Relaxed structures: GaAlSbAs

In GaAlSbAs, one Sb atom in 7 was replaced by Si, Se or Te. All runs used one cell of 28 atoms, in which the atoms and the lattice relaxed.

Si substituting for Sb in GaAlSbAs (R3m), 1 in 7, relaxed in r2SCAN (VASP):
{"group": "R3", "cell": {"a": 10.928, "c": 20.545}, "sites": [["Al", "3a", 0, 0, 0.997], ["Al", "9b", 0.0465, 0.2372, 0.672], ["Al", "9b", 0.1418, 0.7142, 0.0062], ["As", "3a", 0, 0, 0.3746], ["As", "9b", 0.0468, 0.236, 0.0406], ["As", "9b", 0.1433, 0.7132, 0.3764], ["Ga", "3a", 0, 0, 0.4937], ["Ga", "9b", 0.0488, 0.2383, 0.1599], ["Ga", "9b", 0.1587, 0.7091, 0.4964], ["Sb", "9b", 0.0523, 0.242, 0.5419], ["Sb", "9b", 0.1406, 0.7159, 0.8759], ["Si", "3a", 0, 0, 0.8767]]}

Si substituting for Sb in GaAlSbAs (R3m), 1 in 7, relaxed in PBEsol (VASP):
{"group": "R3", "cell": {"a": 10.907, "c": 20.521}, "sites": [["Al", "3a", 0, 0, 0.0031], ["Al", "9b", 0.0479, 0.8085, 0.6605], ["Al", "9b", 0.1426, 0.4295, 0.9948], ["As", "3a", 0, 0, 0.6253], ["As", "9b", 0.0465, 0.8098, 0.2902], ["As", "9b", 0.1443, 0.4311, 0.6259], ["Ga", "3a", 0, 0, 0.5063], ["Ga", "9b", 0.0424, 0.8255, 0.1704], ["Ga", "9b", 0.1441, 0.4284, 0.5066], ["Sb", "9b", 0.0494, 0.8071, 0.7907], ["Sb", "9b", 0.1437, 0.4244, 0.1249], ["Si", "3a", 0, 0, 0.1233]]}

Se substituting for Sb in GaAlSbAs (R3m), 1 in 7, relaxed in r2SCAN (VASP):
{"group": "R3", "cell": {"a": 10.98, "c": 20.617}, "sites": [["Al", "3a", 0, 0, 0.9989], ["Al", "9b", 0.046, 0.8083, 0.6606], ["Al", "9b", 0.1422, 0.4284, 0.995], ["As", "3a", 0, 0, 0.6249], ["As", "9b", 0.0465, 0.8115, 0.2908], ["As", "9b", 0.1447, 0.4298, 0.6274], ["Ga", "3a", 0, 0, 0.5056], ["Ga", "9b", 0.0463, 0.8112, 0.1709], ["Ga", "9b", 0.1472, 0.4281, 0.5072], ["Sb", "9b", 0.0526, 0.8131, 0.7899], ["Sb", "9b", 0.1412, 0.427, 0.1241], ["Se", "3a", 0, 0, 0.123]]}

Se substituting for Sb in GaAlSbAs (R3m), 1 in 7, relaxed in PBEsol (VASP):
{"group": "R3", "cell": {"a": 10.996, "c": 20.465}, "sites": [["Al", "3a", 0, 0, 0.0011], ["Al", "9b", 0.0469, 0.2385, 0.6719], ["Al", "9b", 0.1413, 0.7122, 0.0069], ["As", "3a", 0, 0, 0.375], ["As", "9b", 0.0483, 0.2368, 0.039], ["As", "9b", 0.145, 0.7128, 0.3755], ["Ga", "3a", 0, 0, 0.4947], ["Ga", "9b", 0.0526, 0.2382, 0.1596], ["Ga", "9b", 0.1445, 0.7125, 0.496], ["Sb", "9b", 0.0474, 0.2399, 0.5421], ["Sb", "9b", 0.1465, 0.7195, 0.8768], ["Se", "3a", 0, 0, 0.876]]}

Te substituting for Sb in GaAlSbAs (R3m), 1 in 7, relaxed in r2SCAN (VASP):
{"group": "R3", "cell": {"a": 11.05, "c": 20.645}, "sites": [["Al", "3a", 0, 0, 0.0082], ["Al", "9b", 0.0481, 0.2389, 0.6721], ["Al", "9b", 0.1428, 0.7133, 0.0058], ["As", "3a", 0, 0, 0.3748], ["As", "9b", 0.0484, 0.2385, 0.0405], ["As", "9b", 0.1439, 0.7142, 0.374], ["Ga", "3a", 0, 0, 0.4945], ["Ga", "9b", 0.0493, 0.2383, 0.1604], ["Ga", "9b", 0.1356, 0.7157, 0.4932], ["Sb", "9b", 0.0458, 0.2376, 0.5429], ["Sb", "9b", 0.1457, 0.7159, 0.8765], ["Te", "3a", 0, 0, 0.8762]]}

Te substituting for Sb in GaAlSbAs (R3m), 1 in 7, relaxed in PBEsol (VASP):
{"group": "R3", "cell": {"a": 11.043, "c": 20.605}, "sites": [["Al", "3a", 0, 0, 0.9918], ["Al", "9b", 0.0464, 0.8092, 0.6607], ["Al", "9b", 0.1425, 0.4278, 0.9945], ["As", "3a", 0, 0, 0.6251], ["As", "9b", 0.0475, 0.8106, 0.2926], ["As", "9b", 0.1432, 0.4279, 0.6262], ["Ga", "3a", 0, 0, 0.5055], ["Ga", "9b", 0.0493, 0.8026, 0.1733], ["Ga", "9b", 0.1448, 0.4285, 0.5063], ["Sb", "9b", 0.0496, 0.8124, 0.7903], ["Sb", "9b", 0.1414, 0.4293, 0.1239], ["Te", "3a", 0, 0, 0.1242]]}
